Monoclinic PtCoNi2Ge4 from first principles

This crystal was modelled from PtNi3Ge4 (Pm; itself made from NiGe by substitution) by replacing 33.3% of the Ni by Co in an ordered pattern.

The geometry is from r2SCAN (VASP, 500 eV cutoff) under symmetry constraints. Values from PBEsol (VASP) and the machine-learned potential PET-OMat-S follow a separate relaxation.

Computing times, on virtual CPUs of a shared Intel Xeon server
Method | k-points | One run
r2SCAN (VASP) | 7×10×6 | not given
r2SCAN (GPAW) | 7×10×6 | 5.9 min on 8 CPUs
PBEsol (VASP) | 7×10×6 | not given
LAK (VASP) | 7×10×6 | not given
PET-OMat-S | n/a | under 1 s on 1 CPU
One run is the wall time to compute the 8-atom cell from scratch, at fixed geometry with those k-points, plus any analysis of its bands, orbitals and charges, which differs between methods.

The properties listed below are for a state with no moment on Co or Ni. The density of states is a broadened average over interpolated bands, and can be 20% or more from the value at the Fermi level itself.

The crystal is monoclinic (Pm). Its primitive cell in JSON:
{"lattice_angstrom": [[0.0, -0.0215, 5.3553], [-3.4996, 0.0, 0.0], [0.0, -5.9512, 0.0073]], "species": ["Co", "Ni", "Ni", "Ge", "Ge", "Ge", "Ge", "Pt"], "fractional": [[0.5074, 0.0, 0.6968], [0.4997, 0.5, 0.3114], [0.0026, 0.0, 0.8024], [0.6726, 0.0, 0.0741], [0.3162, 0.5, 0.8965], [0.2039, 0.0, 0.4292], [0.7981, 0.5, 0.597], [0.9993, 0.5, 0.1927]]}

Method | Formation energy (eV/atom) | Volume per atom (Å³) | Bulk modulus (GPa) | Density of states within 0.4 eV of E_F (states/eV per atom)
r2SCAN | −0.303 | 13.94 | n/a | 0.33
PBEsol | −0.406 | 13.76 | n/a | 0.34
PET-OMat-S | −0.322 | 14.37 | 137 | n/a

It has no band gap in r2SCAN, and the states at the Fermi level are mainly Co d and Ni d.

At 0 K, PET-OMat-S finds no imaginary vibration in a supercell of 64 atoms. Its r2SCAN energy of mixing from PtNi3Ge4 and PtCo3Ge4 in the Pm structure is −16 meV/atom.